Relaxed structures: Mg2ScV

In Mg2ScV, the spins of the V atoms were started parallel, alternating in sign from one plane of V to the next, or absent. Indices refer to the conventional cell of the ordered crystal (Pmmm). On the tetragonal axes of the simpler crystal in which Mg and Sc aren't told apart, (001) is of the type {100}, (010) is of the type {100} and (100) is of the type {001}. The atoms, the lattice and the sizes of the moments relaxed in each state.

Mg2ScV (Pmmm), spins ferromagnetic, relaxed in PW91 (GPAW):
{"group": "Pmmm", "cell": {"a": 3.868, "b": 4.44, "c": 4.803}, "sites": [["Mg", "1a", 0, 0, 0], ["Mg", "1f", 0.5, 0.5, 0], ["Sc", "1g", 0, 0.5, 0.5], ["V", "1d", 0.5, 0, 0.5]]}

Mg2ScV (Pmmm), spins alternating (001) planes, relaxed in PBE (Quantum ESPRESSO):
{"group": "Pmmm", "cell": {"a": 4.095, "b": 4.268, "c": 4.731}, "sites": [["Mg", "1b", 0.5, 0, 0], ["Mg", "1e", 0, 0.5, 0], ["Sc", "1c", 0, 0, 0.5], ["V", "1h", 0.5, 0.5, 0.5]]}

Mg2ScV (Pmmm), spins alternating (010) planes, relaxed in PBE (Quantum ESPRESSO):
{"group": "Pmmm", "cell": {"a": 3.604, "b": 4.609, "c": 4.97}, "sites": [["Mg", "1b", 0.5, 0, 0], ["Mg", "1e", 0, 0.5, 0], ["Sc", "1c", 0, 0, 0.5], ["V", "1h", 0.5, 0.5, 0.5]]}

Mg2ScV (Pmmm), spins alternating (100) planes, relaxed in PBE (Quantum ESPRESSO):
{"group": "Pmmm", "cell": {"a": 3.615, "b": 4.6, "c": 4.966}, "sites": [["Mg", "1b", 0.5, 0, 0], ["Mg", "1e", 0, 0.5, 0], ["Sc", "1c", 0, 0, 0.5], ["V", "1h", 0.5, 0.5, 0.5]]}

Mg2ScV (Pmmm), no spin, relaxed in PBE (Quantum ESPRESSO):
{"group": "Pmmm", "cell": {"a": 4.25, "b": 4.251, "c": 4.4}, "sites": [["Mg", "1b", 0.5, 0, 0], ["Mg", "1e", 0, 0.5, 0], ["Sc", "1c", 0, 0, 0.5], ["V", "1h", 0.5, 0.5, 0.5]]}

Mg2ScV (started in Pmmm), no spin, relaxed in PW91 (GPAW):
{"group": "P4/mmm", "cell": {"a": 4.236, "c": 4.422}, "sites": [["Mg", "2f", 0, 0.5, 0], ["Sc", "1b", 0, 0, 0.5], ["V", "1d", 0.5, 0.5, 0.5]]}
